Relaxed structures: PtSb

The outermost plane of Sb on both faces of a (10-10) film of PtSb was replaced by Sn or Pb. The film has 12 atoms in its cell. They relaxed, at the in-plane lattice that an earlier step gave it.

A (10-10) film of PtSb, about 11 Å thick, relaxed in PBE (VASP):
12
Lattice="4.2268 0 0 0 5.5372 0 0 0 22.7489" pbc="T T F"
Sb 0 1.384 6.681
Pt 2.113 0.005 7.838
Pt 2.113 2.764 7.838
Sb 0 4.153 8.867
Sb 2.113 1.384 10.217
Pt 0 0 11.374
Pt 0 2.769 11.374
Sb 2.113 4.153 12.532
Sb 0 1.384 13.882
Pt 2.113 2.773 14.911
Pt 2.113 5.533 14.911
Sb 0 4.153 16.068

A (10-10) film of PtSb, about 11 Å thick, relaxed in revPBE (SIESTA):
12
Lattice="4.2268 0 0 0 5.5372 0 0 0 22.7489" pbc="T T F"
Sb 0 1.384 6.526
Pt 2.113 0.003 7.737
Pt 2.113 2.766 7.737
Sb 0 4.153 8.841
Sb 2.113 1.384 10.161
Pt 0 0 11.374
Pt 0 2.769 11.374
Sb 2.113 4.153 12.588
Sb 0 1.384 13.908
Pt 2.113 2.771 15.012
Pt 2.113 5.535 15.012
Sb 0 4.153 16.223

A (10-10) film of PtSb, about 11 Å thick, with Sn for the outermost Sb, relaxed in PBE (VASP):
12
Lattice="4.2268 0 0 0 5.5372 0 0 0 22.386" pbc="T T F"
Sn 0 1.384 6.491
Pt 2.113 0.003 7.696
Pt 2.113 2.766 7.696
Sb 0 4.153 8.721
Sb 2.113 1.384 10.029
Pt 0 0 11.193
Pt 0 2.769 11.193
Sb 2.113 4.153 12.357
Sb 0 1.384 13.665
Pt 2.113 2.771 14.691
Pt 2.113 5.535 14.691
Sn 0 4.153 15.895

A (10-10) film of PtSb, about 11 Å thick, with Sn for the outermost Sb, relaxed in revPBE (SIESTA):
12
Lattice="4.2268 0 0 0 5.5372 0 0 0 22.386" pbc="T T F"
Sn 0 1.384 6.342
Pt 2.113 0.001 7.586
Pt 2.113 2.767 7.586
Sb 0 4.153 8.691
Sb 2.113 1.384 9.97
Pt 0 0 11.193
Pt 0 2.769 11.193
Sb 2.113 4.153 12.416
Sb 0 1.384 13.695
Pt 2.113 2.77 14.8
Pt 2.113 5.536 14.8
Sn 0 4.153 16.044

A (10-10) film of PtSb, about 11 Å thick, with Pb for the outermost Sb, relaxed in PBE (VASP):
12
Lattice="4.2268 0 0 0 5.5372 0 0 0 22.386" pbc="T T F"
Pb 0 1.384 6.321
Pt 2.113 2.771 7.736
Pt 2.113 5.535 7.736
Sb 0 4.153 8.695
Sb 2.113 1.384 10.048
Pt 0 0 11.193
Pt 0 2.769 11.193
Sb 2.113 4.153 12.338
Sb 0 1.384 13.691
Pt 2.113 0.002 14.65
Pt 2.113 2.766 14.65
Pb 0 4.153 16.065

A (10-10) film of PtSb, about 11 Å thick, with Pb for the outermost Sb, relaxed in revPBE (SIESTA):
12
Lattice="4.2268 0 0 0 5.5372 0 0 0 22.386" pbc="T T F"
Pb 0 1.384 6.165
Pt 2.113 2.77 7.624
Pt 2.113 5.536 7.624
Sb 0 4.153 8.666
Sb 2.113 1.384 9.988
Pt 0 0 11.193
Pt 0 2.769 11.193
Sb 2.113 4.153 12.398
Sb 0 1.384 13.72
Pt 2.113 0.002 14.762
Pt 2.113 2.767 14.762
Pb 0 4.153 16.221
